CdBeSSe (Cm)

CdBeSSe was built from CdZnSSe (Cm; itself made from CdS by substitution) by replacing Zn by Be.

VASP relaxed the cell in PBE, with PBE PAW potentials (Be, S, Se, Cd), a 450 eV cutoff, Gaussian smearing of 0.02 eV. That geometry also served for the hybrid HSE06@PBE (GPAW). A copy was also relaxed with the machine-learned potential PET-OMat-S.

Computing times, on virtual CPUs of a shared server
Method | k-points | One run
PBE (VASP) | 6×6×3 | not given
HSE06@PBE (GPAW) | 3×3×2 | 4.8 min on 2 CPUs
PET-OMat-S | n/a | under 1 s on 1 CPU
One run is the wall time to compute the 12-atom cell from scratch, at fixed geometry with those k-points, plus any analysis of its bands, orbitals and charges, which differs between methods.

The formation energy's elemental references include the S8 molecule.

The crystal is monoclinic (Cm). Its primitive cell in fractional coordinates:
a, b, c = 3.843, 7.607, 9.351 Å; α, β, γ = 104.49°, 90°, 104.63°
S 0.2474 0.4949 0.121
S 0.2045 0.4089 0.511
S 0.5618 0.1236 0.7889
Be 0.3776 0.7552 0.2678
Be 0.7836 0.5672 0.5516
Be 0.4457 0.8914 0.8786
Se 0.8609 0.7218 0.7966
Se 0.4865 0.9729 0.1338
Se 0.8897 0.7794 0.4088
Cd 0.7312 0.4624 0.9429
Cd 0.11 0.2199 0.2363
Cd 0.0551 0.1102 0.6089

At 0 K, PET-OMat-S finds no imaginary vibration in a supercell of 24 atoms.

Band gap (eV): PBE gives 1.66, HSE06@PBE gives 2.53
Formation energy (eV/atom): PBE gives −0.690, PET-OMat-S gives −0.705
Volume per atom (Å³): PBE gives 21.29, PET-OMat-S gives 21.32
Bulk modulus (GPa): PET-OMat-S gives 61
Harmonic-mean electron mass (m_e): PBE gives 0.197
Harmonic-mean hole mass (m_e): PBE gives 0.50

In PBE the gap is direct; the valence edge is mainly Se p.